Relaxed structures: VAl3

In VAl3, one Al atom in 27 (site 2 of 2) was replaced by Ti or Ru. All runs used one cell of 36 atoms, in which the atoms and the lattice relaxed.

VAl3 (I4/mmm), relaxed in HSE12s:
{"group": "I4/mmm", "cell": {"a": 3.729, "c": 8.224}, "sites": [["Al", "2b", 0, 0, 0.5], ["Al", "4d", 0, 0.5, 0.25], ["V", "2a", 0, 0, 0]]}

Ti substituting for Al (site 2 of 2) in VAl3 (I4/mmm), 1 in 27, relaxed in r2SCAN:
{"group": "I-4m2", "cell": {"a": 11.283, "c": 8.233}, "sites": [["Al", "2b", 0, 0, 0.5], ["Al", "2d", 0, 0.5, 0.75], ["Al", "8g", 0.1666, 0.1666, 0.5], ["Al", "8g", 0.1681, 0.1681, 0], ["Al", "8h", 0.1667, 0.3333, 0.25], ["Al", "8i", 0, 0.1669, 0.7523], ["Al", "8i", 0, 0.3329, 0.9986], ["Al", "8i", 0, 0.3337, 0.4998], ["Ti", "2a", 0, 0, 0], ["V", "2c", 0, 0.5, 0.25], ["V", "8h", 0.1663, 0.3337, 0.75], ["V", "8i", 0, 0.1654, 0.2469]]}

Ti substituting for Al (site 2 of 2) in VAl3 (I4/mmm), 1 in 27, relaxed in PBEsol:
{"group": "I-4m2", "cell": {"a": 11.258, "c": 8.238}, "sites": [["Al", "2a", 0, 0, 0], ["Al", "2c", 0, 0.5, 0.25], ["Al", "8g", 0.1665, 0.1665, 0], ["Al", "8g", 0.1678, 0.1678, 0.5], ["Al", "8h", 0.1667, 0.3333, 0.75], ["Al", "8i", 0, 0.1666, 0.2529], ["Al", "8i", 0, 0.3331, 0.4985], ["Al", "8i", 0, 0.3336, 0.9999], ["Ti", "2b", 0, 0, 0.5], ["V", "2d", 0, 0.5, 0.75], ["V", "8h", 0.1663, 0.3337, 0.25], ["V", "8i", 0, 0.1654, 0.7465]]}

Ti substituting for Al (site 2 of 2) in VAl3 (I4/mmm), 1 in 27, relaxed in HSE06:
{"group": "I-4m2", "cell": {"a": 11.259, "c": 8.229}, "sites": [["Al", "2b", 0, 0, 0.5], ["Al", "2d", 0, 0.5, 0.75], ["Al", "8g", 0.1668, 0.1668, 0.5], ["Al", "8g", 0.1678, 0.1678, 0], ["Al", "8h", 0.1668, 0.3332, 0.25], ["Al", "8i", 0, 0.1668, 0.7529], ["Al", "8i", 0, 0.3332, 0.9986], ["Al", "8i", 0, 0.3335, 0.5001], ["Ti", "2a", 0, 0, 0], ["V", "2c", 0, 0.5, 0.25], ["V", "8h", 0.1663, 0.3337, 0.75], ["V", "8i", 0, 0.1649, 0.2463]]}

Ti substituting for Al (site 2 of 2) in VAl3 (I4/mmm), 1 in 27, relaxed in HSE12s:
{"group": "I-4m2", "cell": {"a": 11.248, "c": 8.204}, "sites": [["Al", "2b", 0, 0, 0.5], ["Al", "2d", 0, 0.5, 0.75], ["Al", "8g", 0.167, 0.167, 0.5], ["Al", "8g", 0.1676, 0.1676, 0], ["Al", "8h", 0.1669, 0.3331, 0.25], ["Al", "8i", 0, 0.1669, 0.7529], ["Al", "8i", 0, 0.3333, 0.5001], ["Al", "8i", 0, 0.3333, 0.9986], ["Ti", "2a", 0, 0, 0], ["V", "2c", 0, 0.5, 0.25], ["V", "8h", 0.1662, 0.3338, 0.75], ["V", "8i", 0, 0.165, 0.2464]]}

Ru substituting for Al (site 2 of 2) in VAl3 (I4/mmm), 1 in 27, relaxed in r2SCAN:
{"group": "I-4m2", "cell": {"a": 11.213, "c": 8.268}, "sites": [["Al", "2b", 0, 0, 0.5], ["Al", "2d", 0, 0.5, 0.75], ["Al", "8g", 0.1629, 0.1629, 0], ["Al", "8g", 0.1673, 0.1673, 0.5], ["Al", "8h", 0.167, 0.333, 0.25], ["Al", "8i", 0, 0.1605, 0.7612], ["Al", "8i", 0, 0.3316, 0.5036], ["Al", "8i", 0, 0.3355, 0.9981], ["Ru", "2a", 0, 0, 0], ["V", "2c", 0, 0.5, 0.25], ["V", "8h", 0.1663, 0.3337, 0.75], ["V", "8i", 0, 0.1712, 0.2534]]}

Ru substituting for Al (site 2 of 2) in VAl3 (I4/mmm), 1 in 27, relaxed in PBEsol:
{"group": "I-4m2", "cell": {"a": 11.192, "c": 8.274}, "sites": [["Al", "2a", 0, 0, 0], ["Al", "2c", 0, 0.5, 0.25], ["Al", "8g", 0.1624, 0.1624, 0.5], ["Al", "8g", 0.1674, 0.1674, 0], ["Al", "8h", 0.167, 0.333, 0.75], ["Al", "8i", 0, 0.1596, 0.2617], ["Al", "8i", 0, 0.3316, 0.004], ["Al", "8i", 0, 0.3353, 0.498], ["Ru", "2b", 0, 0, 0.5], ["V", "2d", 0, 0.5, 0.75], ["V", "8h", 0.1662, 0.3338, 0.25], ["V", "8i", 0, 0.1721, 0.7535]]}

Ru substituting for Al (site 2 of 2) in VAl3 (I4/mmm), 1 in 27, relaxed in HSE06:
{"group": "I-4m2", "cell": {"a": 11.176, "c": 8.286}, "sites": [["Al", "2b", 0, 0, 0.5], ["Al", "2d", 0, 0.5, 0.75], ["Al", "8g", 0.1628, 0.1628, 0], ["Al", "8g", 0.1674, 0.1674, 0.5], ["Al", "8h", 0.1671, 0.3329, 0.25], ["Al", "8i", 0, 0.1604, 0.763], ["Al", "8i", 0, 0.331, 0.504], ["Al", "8i", 0, 0.3363, 0.998], ["Ru", "2a", 0, 0, 0], ["V", "2c", 0, 0.5, 0.25], ["V", "8h", 0.1665, 0.3335, 0.75], ["V", "8i", 0, 0.1701, 0.2539]]}

Ru substituting for Al (site 2 of 2) in VAl3 (I4/mmm), 1 in 27, relaxed in HSE12s:
{"group": "I-4m2", "cell": {"a": 11.165, "c": 8.257}, "sites": [["Al", "2b", 0, 0, 0.5], ["Al", "2d", 0, 0.5, 0.75], ["Al", "8g", 0.1632, 0.1632, 0], ["Al", "8g", 0.1673, 0.1673, 0.5], ["Al", "8h", 0.1672, 0.3328, 0.25], ["Al", "8i", 0, 0.1608, 0.763], ["Al", "8i", 0, 0.3308, 0.5034], ["Al", "8i", 0, 0.3366, 0.9984], ["Ru", "2a", 0, 0, 0], ["V", "2c", 0, 0.5, 0.25], ["V", "8h", 0.1665, 0.3335, 0.75], ["V", "8i", 0, 0.1694, 0.253]]}
